Relaxed structures: TiPtSn

One point defect at a time was put into TiPtSn: Sn vacancy; Ti-on-Pt antisite. The perfect cell has 24 atoms. Its lattice was held, and the atoms relaxed.

A neutral Sn vacancy in TiPtSn (F-43m), 24-atom cell, relaxed in PBEsol (VASP):
{"group": "F-43m", "cell": {"a": 12.309}, "sites": [["Pt", "16e", 0.1253, 0.1253, 0.1253], ["Pt", "16e", 0.1253, 0.1253, 0.6253], ["Sn", "4c", 0.25, 0.25, 0.25], ["Sn", "24f", 0, 0, 0.2482], ["Ti", "4a", 0, 0, 0], ["Ti", "4b", 0, 0, 0.5], ["Ti", "24g", 0.0013, 0.25, 0.75]]}

A neutral Ti-on-Pt antisite in TiPtSn (F-43m), 24-atom cell, spin-polarized, relaxed in r2SCAN (VASP):
{"group": "F-43m", "cell": {"a": 12.386}, "sites": [["Pt", "4c", 0.25, 0.25, 0.25], ["Pt", "24f", 0, 0, 0.2504], ["Sn", "16e", 0.1249, 0.1249, 0.8751], ["Sn", "16e", 0.126, 0.126, 0.374], ["Ti", "4d", 0.25, 0.25, 0.75], ["Ti", "16e", 0.1222, 0.1222, 0.6222], ["Ti", "16e", 0.1245, 0.1245, 0.1245]]}

A neutral Ti-on-Pt antisite in TiPtSn (F-43m), 24-atom cell, spin-polarized, relaxed in PBEsol (VASP):
{"group": "F-43m", "cell": {"a": 12.309}, "sites": [["Pt", "4c", 0.25, 0.25, 0.25], ["Pt", "24f", 0, 0, 0.2503], ["Sn", "16e", 0.1253, 0.1253, 0.8747], ["Sn", "16e", 0.1259, 0.1259, 0.3741], ["Ti", "4d", 0.25, 0.25, 0.75], ["Ti", "16e", 0.1223, 0.1223, 0.6223], ["Ti", "16e", 0.1245, 0.1245, 0.1245]]}
